Relaxed structures: SnSi4C5

Shear strain was applied to SnSi4C5 between [110] and [001]. The strain is the decrease of the right angle between them, in hundredths of a radian. Indices refer to the conventional cell of the ordered crystal (I-4m2). Only the atoms relaxed in the strained cells.

SnSi4C5 (I-4m2), +1.12% shear strain between [110] and [001], relaxed in PBE (VASP):
{"group": "C2", "cell": {"a": 4.508, "b": 4.508, "c": 11.548, "beta": 100.61}, "sites": [["C", "2a", 0, 0.4995, 0], ["C", "4c", 0.0937, 0.9995, 0.1891], ["C", "4c", 0.1856, 0.4992, 0.3748], ["Si", "4c", 0.1095, 0.25, 0.7162], ["Si", "4c", 0.2031, 0.7502, 0.9055], ["Sn", "2b", 0, 0.7528, 0.5]]}

SnSi4C5 (I-4m2), +2.25% shear strain between [110] and [001], relaxed in PBE (VASP):
{"group": "C2", "cell": {"a": 4.508, "b": 4.508, "c": 11.523, "beta": 99.99}, "sites": [["C", "2a", 0, 0.499, 0], ["C", "4c", 0.0929, 0.999, 0.1891], ["C", "4c", 0.1838, 0.4984, 0.3748], ["Si", "4c", 0.1109, 0.25, 0.7161], ["Si", "4c", 0.2035, 0.7503, 0.9055], ["Sn", "2b", 0, 0.7556, 0.5]]}

SnSi4C5 (I-4m2), +3.38% shear strain between [110] and [001], relaxed in PBE (VASP):
{"group": "C2", "cell": {"a": 4.508, "b": 4.508, "c": 11.499, "beta": 99.36}, "sites": [["C", "2a", 0, 0.4984, 0], ["C", "4c", 0.0921, 0.9985, 0.1891], ["C", "4c", 0.1819, 0.4976, 0.3749], ["Si", "4c", 0.1123, 0.2499, 0.7161], ["Si", "4c", 0.204, 0.7505, 0.9055], ["Sn", "2b", 0, 0.7586, 0.5]]}
